Relaxed structures: InGa2AlO6

In InGa2AlO6, every In atom was replaced by Sc or Lu. Each began in the structure of InGa2AlO6, and the atoms and the lattice relaxed within its symmetry.

InGa2AlO6 (R3), relaxed in revTPSS (VASP):
{"group": "R3", "cell": {"a": 5.1, "c": 13.686}, "sites": [["Al", "3a", 0, 0, 0.3489], ["Ga", "3a", 0, 0, 0.1397], ["Ga", "3a", 0, 0, 0.6488], ["In", "3a", 0, 0, 0.8624], ["O", "9b", 0.0173, 0.3435, 0.4128], ["O", "9b", 0.03, 0.7307, 0.2539]]}

ScGa2AlO6 (R3), relaxed in revTPSS (VASP):
{"group": "R3", "cell": {"a": 5.051, "c": 13.657}, "sites": [["Al", "3a", 0, 0, 0.6515], ["Ga", "3a", 0, 0, 0.3531], ["Ga", "3a", 0, 0, 0.8602], ["O", "9b", 0.0111, 0.3558, 0.9186], ["O", "9b", 0.0508, 0.6825, 0.4124], ["Sc", "3a", 0, 0, 0.1422]]}

LuGa2AlO6 (R3), relaxed in PBEsol (VASP):
{"group": "R3", "cell": {"a": 5.108, "c": 13.727}, "sites": [["Al", "3a", 0, 0, 0.3476], ["Ga", "3a", 0, 0, 0.1391], ["Ga", "3a", 0, 0, 0.6489], ["Lu", "3a", 0, 0, 0.8644], ["O", "9b", 0.0159, 0.3436, 0.4126], ["O", "9b", 0.0319, 0.6293, 0.9207]]}

LuGa2AlO6 (R3), relaxed in revTPSS (VASP):
{"group": "R3", "cell": {"a": 5.094, "c": 13.634}, "sites": [["Al", "3a", 0, 0, 0.6522], ["Ga", "3a", 0, 0, 0.3503], ["Ga", "3a", 0, 0, 0.8604], ["Lu", "3a", 0, 0, 0.1344], ["O", "9b", 0.0062, 0.3233, 0.2543], ["O", "9b", 0.0704, 0.7053, 0.4133]]}
